Relaxed structures: C10H2F4O2S

In C10H2F4O2S, every S atom was replaced by Se or Te. Each began in the structure of C10H2F4O2S, and the atoms and the lattice relaxed within its symmetry.

C10H2F4O2S (P-1), relaxed in HSE06+D3 (VASP):
{"group": "P-1", "cell": {"a": 5.705, "b": 8.251, "c": 10.956, "alpha": 108.67, "beta": 97.51, "gamma": 104.72}, "sites": [["C", "2i", 0.2498, 0.8384, 0.6767], ["C", "2i", 0.2762, 0.9612, 0.31], ["C", "2i", 0.2775, 0.5571, 0.8881], ["C", "2i", 0.2917, 0.265, 0.0981], ["C", "2i", 0.3603, 0.785, 0.5722], ["C", "2i", 0.3727, 0.7069, 0], ["C", "2i", 0.3744, 0.9906, 0.7886], ["C", "2i", 0.3818, 0.1913, 0.9923], ["C", "2i", 0.385, 0.9079, 0.2044], ["C", "2i", 0.4008, 0.1142, 0.4209], ["F", "2i", 0.0194, 0.7407, 0.6704], ["F", "2i", 0.0469, 0.8628, 0.3053], ["F", "2i", 0.2373, 0.638, 0.4654], ["F", "2i", 0.2911, 0.1626, 0.5209], ["H", "2i", 0.0976, 0.4561, 0.8592], ["H", "2i", 0.1121, 0.2142, 0.1169], ["O", "2i", 0.2482, 0.7578, 0.0974], ["O", "2i", 0.2535, 0.0332, 0.888], ["S", "2i", 0.4907, 0.5414, 0.793]]}

C10H2F4O2S (P-1), relaxed in rVV10 (our DFT code):
{"group": "P-1", "cell": {"a": 5.625, "b": 8.054, "c": 10.752, "alpha": 107.43, "beta": 98.79, "gamma": 103.64}, "sites": [["C", "2i", 0.2474, 0.8356, 0.6754], ["C", "2i", 0.2725, 0.5505, 0.8826], ["C", "2i", 0.2727, 0.9607, 0.3114], ["C", "2i", 0.2873, 0.2697, 0.1026], ["C", "2i", 0.3595, 0.7814, 0.5692], ["C", "2i", 0.3702, 0.7027, 0.9959], ["C", "2i", 0.3734, 0.99, 0.789], ["C", "2i", 0.3808, 0.195, 0.9961], ["C", "2i", 0.3825, 0.907, 0.2039], ["C", "2i", 0.3984, 0.1161, 0.4238], ["F", "2i", 0.0124, 0.7357, 0.6688], ["F", "2i", 0.0394, 0.8596, 0.307], ["F", "2i", 0.2346, 0.631, 0.4606], ["F", "2i", 0.2858, 0.1652, 0.5256], ["H", "2i", 0.0902, 0.4485, 0.8534], ["H", "2i", 0.1051, 0.2191, 0.1213], ["O", "2i", 0.2416, 0.7547, 0.0946], ["O", "2i", 0.2495, 0.0329, 0.8904], ["S", "2i", 0.4906, 0.5326, 0.7854]]}

C10H2F4O2S (P-1), relaxed in PBEsol+D3(BJ) (SIESTA):
{"group": "P-1", "cell": {"a": 5.658, "b": 7.692, "c": 10.675, "alpha": 106.16, "beta": 98.25, "gamma": 102.83}, "sites": [["C", "2i", 0.2493, 0.8322, 0.6765], ["C", "2i", 0.2688, 0.9621, 0.3132], ["C", "2i", 0.2756, 0.5467, 0.8823], ["C", "2i", 0.2865, 0.2735, 0.1053], ["C", "2i", 0.3629, 0.7753, 0.5679], ["C", "2i", 0.3703, 0.7027, 0.9973], ["C", "2i", 0.3744, 0.9893, 0.7909], ["C", "2i", 0.3797, 0.907, 0.2032], ["C", "2i", 0.3797, 0.1943, 0.9959], ["C", "2i", 0.3935, 0.1209, 0.4267], ["F", "2i", 0.0171, 0.733, 0.6716], ["F", "2i", 0.0379, 0.8619, 0.3098], ["F", "2i", 0.2405, 0.624, 0.4611], ["F", "2i", 0.2804, 0.1708, 0.5282], ["H", "2i", 0.091, 0.4403, 0.8533], ["H", "2i", 0.101, 0.2217, 0.1263], ["O", "2i", 0.2404, 0.7558, 0.0952], ["O", "2i", 0.2496, 0.0326, 0.8918], ["S", "2i", 0.494, 0.528, 0.7847]]}

C10H2F4O2Se (P-1), relaxed in rVV10 (our DFT code):
{"group": "P-1", "cell": {"a": 5.61, "b": 8.454, "c": 10.622, "alpha": 107.2, "beta": 100.49, "gamma": 105.05}, "sites": [["C", "2i", 0.2413, 0.8361, 0.6734], ["C", "2i", 0.2557, 0.5507, 0.8831], ["C", "2i", 0.2723, 0.9584, 0.3094], ["C", "2i", 0.2821, 0.2571, 0.0996], ["C", "2i", 0.352, 0.7848, 0.5675], ["C", "2i", 0.3644, 0.7033, 0.9938], ["C", "2i", 0.3723, 0.9888, 0.7886], ["C", "2i", 0.3814, 0.9067, 0.2026], ["C", "2i", 0.3835, 0.1914, 0.9971], ["C", "2i", 0.4026, 0.1119, 0.4233], ["F", "2i", 0.0035, 0.7348, 0.6649], ["F", "2i", 0.0364, 0.8564, 0.3034], ["F", "2i", 0.2221, 0.6363, 0.4568], ["F", "2i", 0.2915, 0.158, 0.5251], ["H", "2i", 0.0704, 0.4512, 0.8583], ["H", "2i", 0.097, 0.1986, 0.1129], ["O", "2i", 0.2386, 0.7546, 0.0927], ["O", "2i", 0.2527, 0.029, 0.8907], ["Se", "2i", 0.4832, 0.5254, 0.7734]]}

C10H2F4O2Se (P-1), relaxed in r2SCAN+D3(BJ) (our DFT code):
{"group": "P-1", "cell": {"a": 5.625, "b": 8.325, "c": 10.75, "alpha": 107.37, "beta": 99.34, "gamma": 104.75}, "sites": [["C", "2i", 0.2438, 0.8401, 0.6754], ["C", "2i", 0.2589, 0.5559, 0.8871], ["C", "2i", 0.2735, 0.9583, 0.3092], ["C", "2i", 0.2841, 0.2574, 0.0972], ["C", "2i", 0.3544, 0.7888, 0.5703], ["C", "2i", 0.3657, 0.7069, 0.9969], ["C", "2i", 0.3732, 0.9909, 0.7889], ["C", "2i", 0.3824, 0.9071, 0.2032], ["C", "2i", 0.3837, 0.1904, 0.9946], ["C", "2i", 0.4022, 0.1101, 0.4215], ["F", "2i", 0.0105, 0.7415, 0.6681], ["F", "2i", 0.041, 0.8595, 0.3036], ["F", "2i", 0.2282, 0.6427, 0.4628], ["F", "2i", 0.292, 0.1566, 0.5213], ["H", "2i", 0.0748, 0.4582, 0.8627], ["H", "2i", 0.1001, 0.201, 0.1109], ["O", "2i", 0.2413, 0.7586, 0.0946], ["O", "2i", 0.254, 0.0314, 0.8896], ["Se", "2i", 0.4839, 0.53, 0.7789]]}

C10H2F4O2Se (P-1), relaxed in PBEsol+D3(BJ) (SIESTA):
{"group": "P-1", "cell": {"a": 5.599, "b": 8.376, "c": 10.371, "alpha": 105.51, "beta": 101.59, "gamma": 105.2}, "sites": [["C", "2i", 0.2389, 0.8317, 0.6736], ["C", "2i", 0.2551, 0.5478, 0.8821], ["C", "2i", 0.2676, 0.9574, 0.31], ["C", "2i", 0.2818, 0.2559, 0.102], ["C", "2i", 0.3505, 0.7802, 0.5651], ["C", "2i", 0.3625, 0.7034, 0.9947], ["C", "2i", 0.3721, 0.9869, 0.7907], ["C", "2i", 0.3782, 0.9054, 0.2013], ["C", "2i", 0.3828, 0.188, 0.997], ["C", "2i", 0.4, 0.1137, 0.426], ["F", "2i", 0.0018, 0.7298, 0.6659], ["F", "2i", 0.0327, 0.8542, 0.3046], ["F", "2i", 0.22, 0.632, 0.4548], ["F", "2i", 0.2893, 0.1584, 0.5279], ["H", "2i", 0.066, 0.4425, 0.8575], ["H", "2i", 0.0927, 0.1941, 0.1178], ["O", "2i", 0.2362, 0.7522, 0.0929], ["O", "2i", 0.2527, 0.0253, 0.8928], ["Se", "2i", 0.4835, 0.5259, 0.773]]}

C10H2F4O2Te (P-1), relaxed in rVV10 (our DFT code):
{"group": "P-1", "cell": {"a": 5.68, "b": 9.08, "c": 10.382, "alpha": 106.33, "beta": 102.25, "gamma": 107.97}, "sites": [["C", "2i", 0.2356, 0.5531, 0.8814], ["C", "2i", 0.2416, 0.8403, 0.6726], ["C", "2i", 0.2637, 0.951, 0.3029], ["C", "2i", 0.2776, 0.2405, 0.0956], ["C", "2i", 0.3521, 0.7939, 0.5681], ["C", "2i", 0.3546, 0.7048, 0.9895], ["C", "2i", 0.3738, 0.9033, 0.1982], ["C", "2i", 0.3771, 0.9901, 0.79], ["C", "2i", 0.39, 0.1865, 0.9989], ["C", "2i", 0.3983, 0.1015, 0.4189], ["F", "2i", 0.0001, 0.7373, 0.6606], ["F", "2i", 0.0242, 0.848, 0.2939], ["F", "2i", 0.2172, 0.6489, 0.4542], ["F", "2i", 0.288, 0.143, 0.5199], ["H", "2i", 0.0473, 0.4583, 0.8633], ["H", "2i", 0.0884, 0.1704, 0.0997], ["O", "2i", 0.2308, 0.7527, 0.0876], ["O", "2i", 0.2608, 0.0261, 0.8918], ["Te", "2i", 0.4762, 0.5205, 0.7591]]}

C10H2F4O2Te (P-1), relaxed in r2SCAN+D3(BJ) (our DFT code):
{"group": "P-1", "cell": {"a": 5.683, "b": 9.084, "c": 10.414, "alpha": 106.43, "beta": 101.89, "gamma": 107.7}, "sites": [["C", "2i", 0.2387, 0.556, 0.8832], ["C", "2i", 0.2462, 0.8462, 0.6758], ["C", "2i", 0.2637, 0.9485, 0.301], ["C", "2i", 0.2819, 0.241, 0.0958], ["C", "2i", 0.3547, 0.7063, 0.9902], ["C", "2i", 0.3557, 0.8004, 0.5715], ["C", "2i", 0.373, 0.9016, 0.1966], ["C", "2i", 0.3805, 0.9938, 0.7924], ["C", "2i", 0.3925, 0.1865, 0.999], ["C", "2i", 0.397, 0.0969, 0.416], ["F", "2i", 0.0096, 0.7458, 0.6648], ["F", "2i", 0.0284, 0.8482, 0.2922], ["F", "2i", 0.2237, 0.6587, 0.4599], ["F", "2i", 0.2885, 0.1381, 0.5156], ["H", "2i", 0.0525, 0.4627, 0.8659], ["H", "2i", 0.0944, 0.172, 0.1001], ["O", "2i", 0.2322, 0.7539, 0.087], ["O", "2i", 0.2658, 0.0291, 0.8936], ["Te", "2i", 0.4761, 0.5244, 0.7622]]}
